Relaxed structures: CaTiO3

Films of CaTiO3 with (100) faces were cut to different thicknesses. Each has the bulk's composition, and bare surfaces. The in-plane lattice was held at the bulk's, and all atoms relaxed.

The (100) surface of CaTiO3 (Pnma), 5.4 Å film, relaxed in PBEsol (VASP):
20
Lattice="7.6021 0 0 0 5.344 0 0 0 18.0025" pbc="T T F"
O 0.001 0.993 6.724
O 3.8 0.993 6.724
O 1.901 2.924 7.465
O 5.702 2.922 7.466
Ca 1.901 5.276 7.53
Ca 5.702 5.276 7.526
Ti 0 2.468 7.705
Ti 3.801 2.468 7.705
O 3.802 4.372 8.665
O 7.601 4.372 8.665
O 0.001 1.7 9.337
O 3.8 1.7 9.337
Ti 0 5.14 10.297
Ti 3.801 5.14 10.297
O 1.901 0.25 10.537
O 5.702 0.252 10.538
Ca 1.901 2.604 10.477
Ca 5.702 2.604 10.473
O -0.001 3.665 11.278
O 3.802 3.665 11.278

The (100) surface of CaTiO3 (Pnma), 8.2 Å film, relaxed in PBEsol (VASP):
30
Lattice="7.6021 0 0 0 5.344 0 0 0 20.7237" pbc="T T F"
O 0.111 0.98 6.727
O 3.69 0.98 6.727
O 1.901 3.071 7.311
Ca 5.702 0.059 7.519
O 5.702 2.546 7.626
Ti 0.102 2.464 7.663
Ti 3.699 2.464 7.663
Ca 1.901 5.26 7.838
O 4.007 4.299 8.736
O 7.396 4.299 8.736
O 0.34 1.627 9.289
O 3.461 1.627 9.289
Ca 5.702 2.774 9.993
O 5.702 0.41 10.344
Ti 0 0 10.362
Ti 3.801 0 10.362
O 1.901 4.934 10.38
Ca 1.901 2.57 10.731
O 4.141 3.717 11.435
O 7.262 3.717 11.435
O 0.206 1.045 11.988
O 3.595 1.045 11.988
Ca 5.702 0.084 12.886
O 1.901 2.798 13.098
Ti 3.903 2.88 13.061
Ti 7.5 2.88 13.061
Ca 1.901 5.285 13.204
O 5.702 2.272 13.413
O 3.912 4.364 13.997
O 7.491 4.364 13.997

The (100) surface of CaTiO3 (Pnma), 10.9 Å film, relaxed in PBEsol (VASP):
40
Lattice="7.6021 0 0 0 5.344 0 0 0 23.4449" pbc="T T F"
O 0.116 1.006 6.702
O 3.685 1.006 6.702
Ca 5.702 0.104 7.426
O 1.901 3.089 7.361
O 5.702 2.541 7.64
Ti 0.09 2.47 7.681
Ti 3.711 2.47 7.681
Ca 1.901 5.296 7.785
O 4.047 4.337 8.694
O 7.356 4.337 8.694
O 0.302 1.658 9.295
O 3.499 1.658 9.295
Ca 5.702 2.718 10.089
O 1.901 4.969 10.245
Ti 3.807 5.241 10.302
Ti 7.596 5.241 10.302
O 5.702 0.437 10.407
Ca 1.901 2.613 10.709
O 4.108 3.797 11.455
O 7.295 3.797 11.455
O 0.307 1.125 11.99
O 3.494 1.125 11.99
Ca 5.702 5.285 12.736
O 1.901 3.109 13.038
Ti 0.006 2.569 13.143
Ti 3.795 2.569 13.143
O 5.702 2.297 13.2
Ca 1.901 0.046 13.356
O 4.103 4.33 14.15
O 7.3 4.33 14.15
O 0.246 1.665 14.75
O 3.555 1.665 14.75
Ca 5.702 2.624 15.66
Ti 3.891 5.141 15.764
Ti 7.512 5.141 15.764
O 1.901 5.213 15.805
Ca 1.901 2.776 16.019
O 5.702 0.417 16.084
O 3.917 3.678 16.743
O 7.486 3.678 16.743
